Relaxed structures: HfMoN2

In HfMoN2, one Mo atom in 9 (site 3 of 3) was replaced by V, In or Bi. All runs used one cell of 36 atoms, in which the atoms and the lattice relaxed.

HfMoN2 (P312), relaxed in PBEsol:
{"group": "P312", "cell": {"a": 5.072, "c": 5.76}, "sites": [["Hf", "1a", 0, 0, 0], ["Hf", "1b", 0, 0, 0.5], ["Hf", "1d", "1/3", "2/3", 0.5], ["Mo", "1c", "1/3", "2/3", 0], ["Mo", "1e", "2/3", "1/3", 0], ["Mo", "1f", "2/3", "1/3", 0.5], ["N", "6l", 0.3403, 0.0052, 0.2475]]}

HfMoN2 (P312), relaxed in HSE06:
{"group": "P312", "cell": {"a": 5.093, "c": 5.754}, "sites": [["Hf", "1a", 0, 0, 0], ["Hf", "1b", 0, 0, 0.5], ["Hf", "1d", "1/3", "2/3", 0.5], ["Mo", "1c", "1/3", "2/3", 0], ["Mo", "1e", "2/3", "1/3", 0], ["Mo", "1f", "2/3", "1/3", 0.5], ["N", "6l", 0.3383, 0.0046, 0.2476]]}

V substituting for Mo (site 3 of 3) in HfMoN2 (P312), 1 in 9, relaxed in r2SCAN:
{"group": "R32", "cell": {"a": 8.861, "c": 17.242}, "sites": [["Hf", "9d", 0, 0.3342, 0], ["Hf", "9e", 0, 0.3353, 0.5], ["Hf", "9e", 0, 0.6667, 0.5], ["Mo", "3a", 0, 0, 0], ["Mo", "6c", 0, 0, 0.1668], ["Mo", "6c", 0, 0, 0.3349], ["Mo", "9d", 0, 0.6655, 0], ["N", "18f", 0.108, 0.8919, 0.5813], ["N", "18f", 0.1096, 0.2195, 0.9174], ["N", "18f", 0.1098, 0.2197, 0.2505], ["V", "3b", 0, 0, 0.5]]}

V substituting for Mo (site 3 of 3) in HfMoN2 (P312), 1 in 9, relaxed in PBEsol:
{"group": "R32", "cell": {"a": 8.782, "c": 17.206}, "sites": [["Hf", "9d", 0, 0.3345, 0], ["Hf", "9d", 0, 0.6672, 0], ["Hf", "9e", 0, 0.3339, 0.5], ["Mo", "3b", 0, 0, 0.5], ["Mo", "6c", 0, 0, 0.1651], ["Mo", "6c", 0, 0, 0.3332], ["Mo", "9e", 0, 0.6658, 0.5], ["N", "18f", 0.1066, 0.8917, 0.0822], ["N", "18f", 0.1081, 0.8903, 0.4176], ["N", "18f", 0.1082, 0.8902, 0.7509], ["V", "3a", 0, 0, 0]]}

V substituting for Mo (site 3 of 3) in HfMoN2 (P312), 1 in 9, relaxed in HSE06:
{"group": "R32", "cell": {"a": 8.817, "c": 17.193}, "sites": [["Hf", "9d", 0, 0.335, 0], ["Hf", "9d", 0, 0.6671, 0], ["Hf", "9e", 0, 0.3341, 0.5], ["Mo", "3b", 0, 0, 0.5], ["Mo", "6c", 0, 0, 0.1653], ["Mo", "6c", 0, 0, 0.3332], ["Mo", "9e", 0, 0.6653, 0.5], ["N", "18f", 0.1074, 0.8923, 0.0819], ["N", "18f", 0.1092, 0.8907, 0.4175], ["N", "18f", 0.1093, 0.2187, 0.7507], ["V", "3a", 0, 0, 0]]}

In substituting for Mo (site 3 of 3) in HfMoN2 (P312), 1 in 9, relaxed in r2SCAN:
{"group": "R32", "cell": {"a": 8.963, "c": 17.253}, "sites": [["Hf", "9d", 0, 0.3424, 0], ["Hf", "9d", 0, 0.661, 0], ["Hf", "9e", 0, 0.3355, 0.5], ["In", "3a", 0, 0, 0], ["Mo", "3b", 0, 0, 0.5], ["Mo", "6c", 0, 0, 0.1686], ["Mo", "6c", 0, 0, 0.3341], ["Mo", "9e", 0, 0.6606, 0.5], ["N", "18f", 0.1031, 0.5521, 0.7508], ["N", "18f", 0.1098, 0.2219, 0.7492], ["N", "18f", 0.1102, 0.8888, 0.4183]]}

In substituting for Mo (site 3 of 3) in HfMoN2 (P312), 1 in 9, relaxed in PBEsol:
{"group": "R32", "cell": {"a": 8.872, "c": 17.26}, "sites": [["Hf", "9d", 0, 0.3404, 0], ["Hf", "9d", 0, 0.6617, 0], ["Hf", "9e", 0, 0.3348, 0.5], ["In", "3a", 0, 0, 0], ["Mo", "3b", 0, 0, 0.5], ["Mo", "6c", 0, 0, 0.1686], ["Mo", "6c", 0, 0, 0.3338], ["Mo", "9e", 0, 0.663, 0.5], ["N", "18f", 0.1036, 0.5534, 0.7528], ["N", "18f", 0.1085, 0.8894, 0.4181], ["N", "18f", 0.1098, 0.2197, 0.7498]]}

In substituting for Mo (site 3 of 3) in HfMoN2 (P312), 1 in 9, relaxed in HSE06:
{"group": "R32", "cell": {"a": 8.926, "c": 17.197}, "sites": [["Hf", "9d", 0, 0.3353, 0], ["Hf", "9e", 0, 0.3432, 0.5], ["Hf", "9e", 0, 0.6614, 0.5], ["In", "3b", 0, 0, 0.5], ["Mo", "3a", 0, 0, 0], ["Mo", "6c", 0, 0, 0.166], ["Mo", "6c", 0, 0, 0.3314], ["Mo", "9d", 0, 0.6593, 0], ["N", "18f", 0.1041, 0.553, 0.2513], ["N", "18f", 0.1094, 0.8886, 0.9183], ["N", "18f", 0.1094, 0.2215, 0.2494]]}

Bi substituting for Mo (site 3 of 3) in HfMoN2 (P312), 1 in 9, relaxed in r2SCAN:
{"group": "R32", "cell": {"a": 8.999, "c": 17.41}, "sites": [["Bi", "3a", 0, 0, 0], ["Hf", "9d", 0, 0.342, 0], ["Hf", "9d", 0, 0.6605, 0], ["Hf", "9e", 0, 0.3351, 0.5], ["Mo", "3b", 0, 0, 0.5], ["Mo", "6c", 0, 0, 0.1707], ["Mo", "6c", 0, 0, 0.3344], ["Mo", "9e", 0, 0.6599, 0.5], ["N", "18f", 0.0922, 0.5495, 0.7581], ["N", "18f", 0.1092, 0.5531, 0.4154], ["N", "18f", 0.111, 0.2221, 0.4178]]}

Bi substituting for Mo (site 3 of 3) in HfMoN2 (P312), 1 in 9, relaxed in PBEsol:
{"group": "R32", "cell": {"a": 8.911, "c": 17.388}, "sites": [["Bi", "3a", 0, 0, 0], ["Hf", "9d", 0, 0.3408, 0], ["Hf", "9d", 0, 0.6609, 0], ["Hf", "9e", 0, 0.3352, 0.5], ["Mo", "3b", 0, 0, 0.5], ["Mo", "6c", 0, 0, 0.1703], ["Mo", "6c", 0, 0, 0.3343], ["Mo", "9e", 0, 0.6629, 0.5], ["N", "18f", 0.0933, 0.5502, 0.7579], ["N", "18f", 0.1094, 0.8901, 0.4182], ["N", "18f", 0.1099, 0.2207, 0.7495]]}

Bi substituting for Mo (site 3 of 3) in HfMoN2 (P312), 1 in 9, relaxed in HSE06:
{"group": "R32", "cell": {"a": 8.964, "c": 17.342}, "sites": [["Bi", "3a", 0, 0, 0], ["Hf", "9d", 0, 0.3429, 0], ["Hf", "9d", 0, 0.6605, 0], ["Hf", "9e", 0, 0.3347, 0.5], ["Mo", "3b", 0, 0, 0.5], ["Mo", "6c", 0, 0, 0.1707], ["Mo", "6c", 0, 0, 0.3341], ["Mo", "9e", 0, 0.6587, 0.5], ["N", "18f", 0.0935, 0.5508, 0.7581], ["N", "18f", 0.1093, 0.5531, 0.4157], ["N", "18f", 0.1103, 0.8889, 0.4176]]}
